Computed properties of Ni2FeMo (P4/mmm)

This crystal was modelled from NiFe (P4/mmm) by making a 1 + 1 superlattice of Fe and Mn (001) planes, then replacing Mn by Mo.

Method
PBE: plane-wave DFT (VASP), gave the structure
PET-OMat-S: machine-learned potential, relaxed for itself
r2SCAN: meta-GGA DFT (VASP), at the PBE geometry

Computing times, on virtual CPUs of a shared server
Method | k-points | One run
PBE (VASP) | 14×14×5 | 2.7 min on 1 CPU
r2SCAN (VASP) | 14×14×5 | 5.8 min on 2 CPUs
PET-OMat-S | n/a | under 1 s on 1 CPU
One run is the wall time to compute the 4-atom cell from scratch, at fixed geometry with those k-points, plus any analysis of its bands, orbitals and charges, which differs between methods.

The density of states is a broadened average over interpolated bands, and can be 20% or more from the value at the Fermi level itself. The Fermi velocity is from interpolated bands, which at times puts it 10 to 20% too low. Bulk Ni2FeMo was computed with parallel spins. At its relaxed geometry under PBE, the lower of two antiparallel starts ends within 15 meV per magnetic atom, so the true order is left open.

Structure
The crystal is tetragonal (P4/mmm). Its primitive cell in fractional coordinates:
a, b, c = 2.581, 2.581, 7.395 Å; α, β, γ = 90°, 90°, 90°
Mo 0 0 0
Fe 0 0 0.5
Ni 0.5 0.5 0.2642
Ni 0.5 0.5 0.7358

Stability
At 0 K, PBE finds no imaginary vibration at the zone centre.

Properties
Formation energy (eV/atom): PBE gives −0.017, PET-OMat-S gives −0.001
Spin moment per atom (μB): PBE gives 0.86, r2SCAN gives 0.98
Volume per atom (Å³): PBE gives 12.31, PET-OMat-S gives 12.24
Bulk modulus (GPa): PET-OMat-S gives 204
Density of states at E_F (states/eV per atom): PBE gives 0.81, r2SCAN gives 0.66
Highest phonon at Γ (cm⁻¹): PBE gives 265, PET-OMat-S gives 264
Mean Fermi velocity (10⁵ m/s): PBE gives 3.3, r2SCAN gives 4.0

It has no band gap in PBE, and the states at the Fermi level are mainly Ni d, Fe d and Mo d.